Relaxed structures: BiGaTeO6

In BiGaTeO6, every Te atom was replaced by S, Se or W. Each began in the structure of BiGaTeO6, and the atoms and the lattice relaxed within its symmetry.

BiGaTeO6 (P312), relaxed in optB86b-vdW (VASP):
{"group": "P312", "cell": {"a": 5.21, "c": 4.991}, "sites": [["Bi", "1a", 0, 0, 0], ["Ga", "1d", "1/3", "2/3", 0.5], ["O", "6l", 0.3736, 0.0059, 0.2817], ["Te", "1f", "2/3", "1/3", 0.5]]}

BiGaSO6 (P312), relaxed in r2SCAN (our DFT code):
{"group": "P312", "cell": {"a": 4.878, "c": 4.922}, "sites": [["Bi", "1a", 0, 0, 0], ["Ga", "1d", "1/3", "2/3", 0.5], ["O", "6l", 0.398, 0.0407, 0.302], ["S", "1f", "2/3", "1/3", 0.5]]}

BiGaSO6 (P312), relaxed in optB86b-vdW (VASP):
{"group": "P312", "cell": {"a": 4.917, "c": 4.908}, "sites": [["Bi", "1a", 0, 0, 0], ["Ga", "1d", "1/3", "2/3", 0.5], ["O", "6l", 0.3984, 0.0401, 0.2991], ["S", "1f", "2/3", "1/3", 0.5]]}

BiGaSO6 (P312), relaxed in r2SCAN+D3(BJ) (our DFT code):
{"group": "P312", "cell": {"a": 4.868, "c": 4.901}, "sites": [["Bi", "1a", 0, 0, 0], ["Ga", "1d", "1/3", "2/3", 0.5], ["O", "6l", 0.398, 0.0406, 0.3013], ["S", "1f", "2/3", "1/3", 0.5]]}

BiGaSeO6 (P312), relaxed in r2SCAN (our DFT code):
{"group": "P312", "cell": {"a": 5.009, "c": 4.979}, "sites": [["Bi", "1a", 0, 0, 0], ["Ga", "1d", "1/3", "2/3", 0.5], ["O", "6l", 0.3867, 0.0232, 0.2922], ["Se", "1f", "2/3", "1/3", 0.5]]}

BiGaSeO6 (P312), relaxed in optB86b-vdW (VASP):
{"group": "P312", "cell": {"a": 5.06, "c": 4.965}, "sites": [["Bi", "1a", 0, 0, 0], ["Ga", "1d", "1/3", "2/3", 0.5], ["O", "6l", 0.386, 0.0211, 0.2881], ["Se", "1f", "2/3", "1/3", 0.5]]}

BiGaSeO6 (P312), relaxed in r2SCAN+D3(BJ) (our DFT code):
{"group": "P312", "cell": {"a": 4.999, "c": 4.957}, "sites": [["Bi", "1a", 0, 0, 0], ["Ga", "1d", "1/3", "2/3", 0.5], ["O", "6l", 0.3868, 0.0231, 0.2914], ["Se", "1f", "2/3", "1/3", 0.5]]}

BiGaWO6 (P312), relaxed in PBEsol (our DFT code):
{"group": "P312", "cell": {"a": 5.159, "c": 4.939}, "sites": [["Bi", "1a", 0, 0, 0], ["Ga", "1d", "1/3", "2/3", 0.5], ["O", "6l", 0.376, 0.0082, 0.2827], ["W", "1f", "2/3", "1/3", 0.5]]}

BiGaWO6 (P312), relaxed in optB86b-vdW (VASP):
{"group": "P312", "cell": {"a": 5.196, "c": 4.936}, "sites": [["Bi", "1a", 0, 0, 0], ["Ga", "1d", "1/3", "2/3", 0.5], ["O", "6l", 0.376, 0.0076, 0.2811], ["W", "1f", "2/3", "1/3", 0.5]]}

BiGaWO6 (P312), relaxed in r2SCAN+D3(BJ) (our DFT code):
{"group": "P312", "cell": {"a": 5.148, "c": 4.931}, "sites": [["Bi", "1a", 0, 0, 0], ["Ga", "1d", "1/3", "2/3", 0.5], ["O", "6l", 0.3764, 0.0075, 0.2829], ["W", "1f", "2/3", "1/3", 0.5]]}

BiGaSeO6 (P312), held on the lattice of BiGaTeO6, relaxed in r2SCAN (our DFT code):
{"group": "P312", "cell": {"a": 5.163, "c": 5.009}, "sites": [["Bi", "1a", 0, 0, 0], ["Ga", "1d", "1/3", "2/3", 0.5], ["O", "6l", 0.3884, 0.0249, 0.2945], ["Se", "1f", "2/3", "1/3", 0.5]]}

BiGaSeO6 (P312), held on the lattice of BiGaTeO6, relaxed in optB86b-vdW (VASP):
{"group": "P312", "cell": {"a": 5.21, "c": 4.991}, "sites": [["Bi", "1a", 0, 0, 0], ["Ga", "1d", "1/3", "2/3", 0.5], ["O", "6l", 0.387, 0.0225, 0.2904], ["Se", "1f", "2/3", "1/3", 0.5]]}

BiGaSeO6 (P312), held on the lattice of BiGaTeO6, relaxed in r2SCAN+D3(BJ) (our DFT code):
{"group": "P312", "cell": {"a": 5.153, "c": 4.985}, "sites": [["Bi", "1a", 0, 0, 0], ["Ga", "1d", "1/3", "2/3", 0.5], ["O", "6l", 0.3884, 0.0248, 0.2937], ["Se", "1f", "2/3", "1/3", 0.5]]}
